Relaxed structures: Ag2O3

In Ag2O3, one Ag atom in 12 was replaced by Al or Ge. All runs used one cell of 30 atoms, in which the atoms and the lattice relaxed.

Al substituting for Ag in Ag2O3 (Fdd2), 1 in 12, relaxed in r2SCAN:
30
Lattice="-5.269 -0.0026 -5.4843 5.1775 -0.0027 -5.3994 -5.2232 -6.4466 -0.0454" pbc="T T T"
O -2.651 -3.203 -10.36
Ag -1.37 -3.799 -9.004
O -2.567 -5.373 -8.582
O -2.915 -1.033 -8.641
O -5.275 -6.424 -7.588
Ag -6.522 -3.853 -7.313
Ag 1.143 -2.619 -7.171
O -7.71 -5.422 -6.775
O 2.369 -1.086 -6.754
O -2.533 -3.203 -6.586
Ag -3.856 -5.823 -6.38
Ag -1.431 -0.632 -6.308
O -5.064 -4.264 -5.917
Al -1.092 -3.949 -5.776
O -0.284 -2.195 -5.807
Ag -3.992 -2.656 -5.404
O -2.254 -5.309 -5.197
O -2.832 -1.086 -4.875
Ag -9.123 -5.855 -4.604
Ag 3.815 -0.582 -4.527
O 0.087 -4.232 -4.337
O -5.253 -6.341 -3.966
O -5.457 -2.171 -4.041
Ag 1.149 -2.602 -3.715
O -2.725 -3.355 -3.034
Ag -3.899 -5.836 -2.652
Ag -1.431 -0.594 -2.749
O -0.247 -2.173 -2.309
O -5.245 -4.263 -2
O 0.066 -0.068 -0.366

Al substituting for Ag in Ag2O3 (Fdd2), 1 in 12, relaxed in PBEsol:
30
Lattice="-5.2386 -0.0098 -5.4964 5.1552 0.0041 -5.4185 -5.2055 -6.4076 -0.0421" pbc="T T T"
O -2.637 -3.179 -10.391
Ag -3.925 -5.81 -10.028
Ag -1.357 -3.775 -9.039
O -2.882 -1.042 -8.652
O -2.56 -5.339 -8.603
O -5.256 -6.388 -7.61
Ag -6.482 -3.837 -7.329
Ag 1.147 -2.599 -7.2
O -7.681 -5.392 -6.787
O 2.373 -1.078 -6.773
O -2.518 -3.192 -6.604
Ag -3.846 -5.793 -6.396
Ag -1.423 -0.638 -6.33
O -5.052 -4.247 -5.92
Al -1.076 -3.964 -5.798
O -0.271 -2.192 -5.834
Ag -3.973 -2.647 -5.419
O -2.289 -5.276 -5.181
O -2.816 -1.082 -4.895
Ag 3.789 -0.569 -4.537
O 0.082 -4.197 -4.323
O -5.417 -2.158 -4.057
O -5.23 -6.31 -3.975
Ag 1.142 -2.575 -3.725
O -2.704 -3.335 -3.045
Ag -1.421 -0.596 -2.758
Ag -3.881 -5.8 -2.663
O -0.231 -2.157 -2.303
O -5.209 -4.239 -2.033
O -5.177 -6.393 -0.407

Ge substituting for Ag in Ag2O3 (Fdd2), 1 in 12, relaxed in r2SCAN:
30
Lattice="-5.3077 -0.0078 -5.4529 5.2045 -0.0394 -5.3576 -5.2367 -6.4998 -0.0743" pbc="T T T"
O -2.686 -3.282 -10.33
Ag -1.394 -3.89 -8.983
O -2.574 -5.467 -8.552
O -2.927 -1.078 -8.606
O -5.3 -6.507 -7.575
Ag -6.563 -3.89 -7.271
Ag 1.153 -2.661 -7.13
O -7.721 -5.489 -6.743
O 2.367 -1.113 -6.713
O -2.524 -3.251 -6.554
Ag -3.876 -5.885 -6.375
Ag -1.443 -0.645 -6.25
O -5.076 -4.301 -5.909
Ge -1.102 -4 -5.741
O -0.287 -2.229 -5.75
Ag -4.018 -2.684 -5.37
O -2.23 -5.393 -5.187
O -2.859 -1.102 -4.837
Ag -9.173 -5.917 -4.607
Ag 3.858 -0.65 -4.506
O 0.052 -4.307 -4.323
O -5.26 -6.386 -3.974
O -5.5 -2.215 -4.031
Ag 1.159 -2.633 -3.705
O -2.751 -3.403 -3.023
Ag -3.88 -5.9 -2.652
Ag -1.429 -0.595 -2.731
O -0.257 -2.196 -2.306
O -5.297 -4.283 -1.969
O 0.089 -0.112 -0.387

Ge substituting for Ag in Ag2O3 (Fdd2), 1 in 12, relaxed in PBEsol:
30
Lattice="-5.2749 -0.0126 -5.4678 5.1766 -0.0259 -5.3765 -5.2177 -6.4611 -0.0673" pbc="T T T"
O -2.675 -3.247 -10.362
O -2.57 -5.427 -8.572
O -2.897 -1.078 -8.612
O -5.282 -6.466 -7.595
Ag -6.524 -3.87 -7.288
Ag 1.152 -2.632 -7.161
O -7.696 -5.453 -6.754
O 2.368 -1.096 -6.732
O -2.516 -3.237 -6.588
Ag -3.866 -5.846 -6.389
Ag -1.437 -0.644 -6.275
O -5.067 -4.28 -5.909
Ge -1.093 -3.995 -5.763
O -0.272 -2.213 -5.772
Ag -3.997 -2.67 -5.389
O -2.266 -5.356 -5.165
O -2.837 -1.098 -4.857
Ag -9.127 -5.879 -4.611
Ag 3.825 -0.63 -4.514
O 0.049 -4.269 -4.307
O -5.236 -6.348 -3.976
O -5.461 -2.202 -4.046
Ag 1.146 -2.602 -3.717
Ag -6.56 -3.833 -3.639
O -2.728 -3.381 -3.035
Ag -3.867 -5.861 -2.655
Ag -1.42 -0.596 -2.74
O -0.242 -2.179 -2.3
O -5.249 -4.261 -2.005
O 0.058 -0.053 -0.382
